Crystal record: Ag2MnOF4 (Cmcm)

The starting structure is that of Li2VOF4 (Cmcm), with V replaced by Mn, and Li replaced by Ag.

Method
VASP relaxed the atoms and the lattice in PBE+U, with PBE PAW potentials (O, F, Mn_pv, Ag), a 520 eV cutoff, Gaussian smearing of 0.05 eV, U = 3.9 eV on Mn d and 6×6×2 k-points along the computed cell's own vectors. r2SCAN was run once at that geometry, with no U, from the same starting spins. The spins are collinear and spin–orbit coupling is left out, so no moment has an orbital part. An atom's moment is the part within a sphere round it, so the atoms' moments needn't add up to the cell's. In a test, such moments on V to Ni lay typically 0.2 to 0.4 μB from measured ordered moments. In a test, a search of spin orders like the one below ended with antiparallel spins for three in four known antiferromagnets, and with parallel ones for seven in eight ferromagnets.

Computing times, on virtual CPUs of a shared Intel Xeon server
Method | k-points | Work | Runs | Total CPU time
PBE+U (VASP) | 6×6×2 | 1 cell of 16 atoms, relaxed | 6 | 5.1 h
r2SCAN (VASP) | 6×6×2 | 1 cell of 16 atoms, fixed geometry | 1 | 11 h
A total includes any relaxation, mostly from another method's geometry, and further runs for band edges, spin states, other properties or references, whose cells and meshes can differ.

A machine-learned potential finds that the relaxed structure, once disturbed, distorts and gains about 24 meV per atom or more. In a metal, r2SCAN tends to overstate moments. The PBE+U formation energy is against the pure elements, each relaxed by the same method but with no U on Mn. It includes the fitted corrections of Wang et al. (2021) that the Materials Project uses: −0.687 eV for each O, −0.462 eV for each F and −1.668 eV for each Mn. In a test on known compounds, such values lay typically 0.05 eV per atom from measured enthalpies, and over 0.18 in one case of ten. It doesn't show whether the crystal is stable against other compounds.

Structure
The crystal is orthorhombic, Cmcm (No. 63), with a = 4.306 Å, b = 11.265 Å, c = 10.728 Å. These and the sites are of the conventional cell, and the computed one has 16 atoms.

Element | Site | Position | Spin moment in PBE+U (μB) | Spin moment in r2SCAN (μB)
O | 4c | 0, 0.2452, 1/4 | −0.17 | −0.37
F | 8f | 0, 0.6618, 0.1007 | 0.00 | −0.06
F | 8f | 0, 0.0814, 0.6075 | 0.00 | 0.00
Mn | 4c | 0, 0.2027, 3/4 | 4.53 | 4.34
Ag | 8f | 0, 0.1428, 0.0856 | −0.08 | −0.33

Results
Net spin moment of the 16-atom cell: PBE+U gives 8.70 μB, r2SCAN gives 6.65 μB
Formation energy: PBE+U gives −1.716 eV/atom
Volume: PBE+U gives 16.26 Å³ per atom

In PBE+U the state given has parallel spins, and no gap or one of under 0.1 eV. Its spins started with sizes of 5 μB on Mn. The crystal was first relaxed from a start with parallel spins, and one other pattern of signs was then tried at that geometry. The first state is the one given. The other had antiparallel spins that cancel, and lay 3 meV per atom of Mn above it. So small a difference leaves the true order open. The relaxation kept the symmetry of the atoms and their starting spins. Any distortions of under 0.02 Å were then averaged out. r2SCAN reached another spin state than PBE+U did.